Relaxed structures: CsRbNa2Se2

In CsRbNa2Se2, one Na atom in 8 was replaced by Sr or Pb. All runs used one cell of 24 atoms, in which the atoms and the lattice relaxed.

Sr substituting for Na in CsRbNa2Se2 (P4mm), 1 in 8, relaxed in r2SCAN:
{"group": "Imm2", "cell": {"a": 10.036, "b": 10.043, "c": 16.442}, "sites": [["Cs", "4c", 0.2424, 0.5, 0.7527], ["Cs", "4c", 0.2478, 0, 0.7513], ["Na", "2a", 0, 0, 0.5735], ["Na", "2b", 0, 0.5, 0.0714], ["Na", "2b", 0, 0.5, 0.5756], ["Na", "8e", 0.2422, 0.2419, 0.573], ["Rb", "4d", 0, 0.247, 0.4016], ["Rb", "4d", 0, 0.2644, 0.8959], ["Se", "4c", 0.2478, 0.5, 0.4757], ["Se", "4c", 0.2499, 0, 0.4735], ["Se", "4d", 0, 0.2496, 0.6732], ["Se", "4d", 0, 0.2502, 0.171], ["Sr", "2a", 0, 0, 0.0716]]}

Sr substituting for Na in CsRbNa2Se2 (P4mm), 1 in 8, relaxed in PBEsol:
{"group": "Imm2", "cell": {"a": 9.912, "b": 9.921, "c": 16.302}, "sites": [["Cs", "4c", 0.2419, 0.5, 0.2525], ["Cs", "4c", 0.2475, 0, 0.2516], ["Na", "2a", 0, 0, 0.0736], ["Na", "2b", 0, 0.5, 0.0753], ["Na", "2b", 0, 0.5, 0.5714], ["Na", "8e", 0.242, 0.2419, 0.0731], ["Rb", "4d", 0, 0.2459, 0.8999], ["Rb", "4d", 0, 0.2633, 0.3958], ["Se", "4c", 0.2495, 0, 0.9709], ["Se", "4c", 0.2496, 0.5, 0.9736], ["Se", "4d", 0, 0.2492, 0.6738], ["Se", "4d", 0, 0.2495, 0.1764], ["Sr", "2a", 0, 0, 0.5724]]}

Pb substituting for Na in CsRbNa2Se2 (P4mm), 1 in 8, spin-polarized, relaxed in r2SCAN:
{"group": "Imm2", "cell": {"a": 9.757, "b": 9.945, "c": 16.54}, "sites": [["Cs", "4c", 0.2416, 0, 0.2499], ["Cs", "4c", 0.2421, 0, 0.7501], ["Na", "2a", 0, 0, 0.0726], ["Na", "2b", 0, 0.5, 0.0737], ["Na", "2b", 0, 0.5, 0.582], ["Na", "8e", 0.2386, 0.2503, 0.5754], ["Pb", "2a", 0, 0, 0.5508], ["Rb", "4d", 0, 0.2465, 0.9061], ["Rb", "4d", 0, 0.2688, 0.392], ["Se", "4c", 0.2408, 0.5, 0.9643], ["Se", "4c", 0.2442, 0.5, 0.4754], ["Se", "4d", 0, 0.2544, 0.1674], ["Se", "4d", 0, 0.2614, 0.6915]]}

Pb substituting for Na in CsRbNa2Se2 (P4mm), 1 in 8, spin-polarized, relaxed in PBEsol:
{"group": "Imm2", "cell": {"a": 9.672, "b": 9.802, "c": 16.402}, "sites": [["Cs", "4c", 0.244, 0, 0.2504], ["Cs", "4c", 0.2443, 0, 0.7503], ["Na", "2a", 0, 0, 0.5733], ["Na", "2b", 0, 0.5, 0.0797], ["Na", "2b", 0, 0.5, 0.5747], ["Na", "8e", 0.2411, 0.2506, 0.0748], ["Pb", "2a", 0, 0, 0.0539], ["Rb", "4d", 0, 0.2462, 0.4047], ["Rb", "4d", 0, 0.2669, 0.893], ["Se", "4c", 0.2414, 0.5, 0.4639], ["Se", "4c", 0.2457, 0.5, 0.9728], ["Se", "4d", 0, 0.2534, 0.6712], ["Se", "4d", 0, 0.2579, 0.1902]]}
